CoNiPd2Si8 (Pmmm)

CoNiPd2Si8 was built from CoNi3Si8 (Pmmm; itself made from NiSi2 by substitution) by replacing 66.7% of the Ni by Pd in an ordered pattern.

Structure relaxed by r2SCAN in the program VASP. Also run on that structure: LDA (Quantum ESPRESSO). Relaxed separately: PBEsol (VASP) and the machine-learned potential SevenNet-0.

Computing times, on virtual CPUs of a shared AMD EPYC server
Method | k-points | One run
r2SCAN (VASP) | 9×6×5 | not given
r2SCAN (GPAW) | 9×6×5 | 6.1 min on 8 CPUs
PBEsol (VASP) | 9×6×5 | not given
LDA (Quantum ESPRESSO) | 9×6×5 | not given
LAK (VASP) | 9×6×5 | not given
SevenNet-0 | n/a | under 1 s on 1 CPU
One run is the wall time to compute the 12-atom cell from scratch, at fixed geometry with those k-points, plus any analysis of its bands, orbitals and charges, which differs between methods.

The properties listed below are for a state with no moment on Co or Ni. The density of states is a broadened average over interpolated bands, and can be 20% or more from the value at the Fermi level itself.

Orthorhombic, Pmmm (No. 47), with a = 3.826 Å, b = 5.802 Å, c = 7.669 Å
Si 4v (1/2, 0.271, 0.246), 2n (0, 0.269, 1/2), 2m (0, 0.272, 0)
Co 1f (1/2, 1/2, 0)
Pd 2q (0, 0, 0.251)
Ni 1h (1/2, 1/2, 1/2)

Property | Method and value
Formation energy (eV/atom) | r2SCAN gives −0.275, PBEsol gives −0.409, SevenNet-0 gives −0.348
Volume per atom (Å³) | r2SCAN gives 14.19, PBEsol gives 14.16, SevenNet-0 gives 14.75
Density of states within 0.4 eV of E_F (states/eV per atom) | r2SCAN gives 0.24, PBEsol gives 0.27, LDA gives 0.28

It has no band gap in r2SCAN.

At 0 K, SevenNet-0 finds it unstable, with imaginary vibration at the zone centre (down to 40i cm⁻¹). Its r2SCAN energy of mixing from CoNi3Si8 and CoPd3Si8 in the Pmmm structure is +12 meV/atom.